Relaxed structures: As2O3

In As2O3, every As atom was replaced by P or Bi. Each began in the structure of As2O3, and the atoms and the lattice relaxed within its symmetry.

As2O3 (R3m), relaxed in vdW-DF2 (VASP) (doubtful: it relaxed to a cell whose proportions differ from the given one's by over 8%):
{"group": "R3m", "cell": {"a": 5.519, "c": 10.814}, "sites": [["As", "3a", 0, 0, 0.33], ["As", "3a", 0, 0, 0.995], ["O", "9b", 0.0016, 0.5008, 0.7536]]}

As2O3 (R3m), relaxed in r2SCAN+rVV10 (VASP):
{"group": "R3m", "cell": {"a": 5.307, "c": 10.917}, "sites": [["As", "3a", 0, 0, 0.3312], ["As", "3a", 0, 0, 0.9979], ["O", "9b", 0.0001, 0.5, 0.7522]]}

P2O3 (R3m), relaxed in HSE06+D3 (VASP) (doubtful: two programs disagree under rVV10):
{"group": "R3m", "cell": {"a": 4.897, "c": 12.384}, "sites": [["O", "9b", 0.0003, 0.5001, 0.2566], ["P", "3a", 0, 0, 0.6557], ["P", "3a", 0, 0, 0.9888]]}

P2O3 (R3m), relaxed in rVV10 (our DFT code) (doubtful: two programs disagree under rVV10):
{"group": "R3m", "cell": {"a": 4.99, "c": 11.758}, "sites": [["O", "9b", 0.1669, 0.3338, 0.0794], ["P", "3a", 0, 0, 0.0073], ["P", "3a", 0, 0, 0.3402]]}

P2O3 (R3m), relaxed in r2SCAN+D3(BJ) (our DFT code) (doubtful: two programs disagree under rVV10):
{"group": "R3m", "cell": {"a": 4.916, "c": 12.111}, "sites": [["O", "9b", 0.1669, 0.3337, 0.0777], ["P", "3a", 0, 0, 0.0098], ["P", "3a", 0, 0, 0.3427]]}

P2O3 (R3m), relaxed in vdW-DF2 (VASP):
{"group": "R3m", "cell": {"a": 5.032, "c": 12.006}, "sites": [["O", "9b", 0.1668, 0.3337, 0.0786], ["P", "3a", 0, 0, 0.0085], ["P", "3a", 0, 0, 0.3414]]}

P2O3 (R3m), relaxed in r2SCAN+rVV10 (VASP):
{"group": "R3m", "cell": {"a": 4.912, "c": 11.88}, "sites": [["O", "9b", 0.1669, 0.3338, 0.0781], ["P", "3a", 0, 0, 0.0092], ["P", "3a", 0, 0, 0.3421]]}

P2O3 (R3m), relaxed in LDA (CP2K) (doubtful: it relaxed to a cell whose proportions differ from the given one's by over 8%):
{"group": "R3m", "cell": {"a": 4.911, "c": 11.385}, "sites": [["O", "9b", 0.1669, 0.3338, 0.0802], ["P", "3a", 0, 0, 0.0062], ["P", "3a", 0, 0, 0.3389]]}

Bi2O3 (R3m), unstable to distortion according to a learned potential, relaxed in HSE06+D3 (VASP):
{"group": "R3m", "cell": {"a": 6.562, "c": 7.591}, "sites": [["Bi", "3a", 0, 0, 0.0733], ["Bi", "3a", 0, 0, 0.6618], ["O", "9b", 0.1946, 0.3893, 0.5598]]}

Bi2O3 (R3m), unstable to distortion according to a learned potential, relaxed in rVV10 (our DFT code):
{"group": "R3m", "cell": {"a": 6.617, "c": 7.773}, "sites": [["Bi", "3a", 0, 0, 0.0752], ["Bi", "3a", 0, 0, 0.6593], ["O", "9b", 0.1928, 0.3857, 0.5599]]}

Bi2O3 (R3m), unstable to distortion according to a learned potential, relaxed in r2SCAN+D3(BJ) (our DFT code):
{"group": "R3m", "cell": {"a": 6.599, "c": 7.292}, "sites": [["Bi", "3a", 0, 0, 0.0835], ["Bi", "3a", 0, 0, 0.6531], ["O", "9b", 0.1964, 0.3928, 0.5592]]}

Bi2O3 (R3m), unstable to distortion according to a learned potential, relaxed in vdW-DF2 (VASP) (doubtful: it relaxed to a cell whose proportions differ from the given one's by over 8%):
{"group": "R3m", "cell": {"a": 6.574, "c": 8.7}, "sites": [["Bi", "3a", 0, 0, 0.3297], ["Bi", "3a", 0, 0, 0.9448], ["O", "9b", 0.0391, 0.5195, 0.7704]]}

Bi2O3 (R3m), unstable to distortion according to a learned potential, relaxed in r2SCAN+rVV10 (VASP):
{"group": "R3m", "cell": {"a": 6.606, "c": 7.26}, "sites": [["Bi", "3a", 0, 0, 0.0855], ["Bi", "3a", 0, 0, 0.6516], ["O", "9b", 0.1964, 0.3929, 0.5591]]}

Bi2O3 (R3m), unstable to distortion according to a learned potential, relaxed in LDA (CP2K):
{"group": "R3m", "cell": {"a": 6.524, "c": 7.576}, "sites": [["Bi", "3a", 0, 0, 0.0779], ["Bi", "3a", 0, 0, 0.6603], ["O", "9b", 0.1938, 0.3875, 0.5587]]}
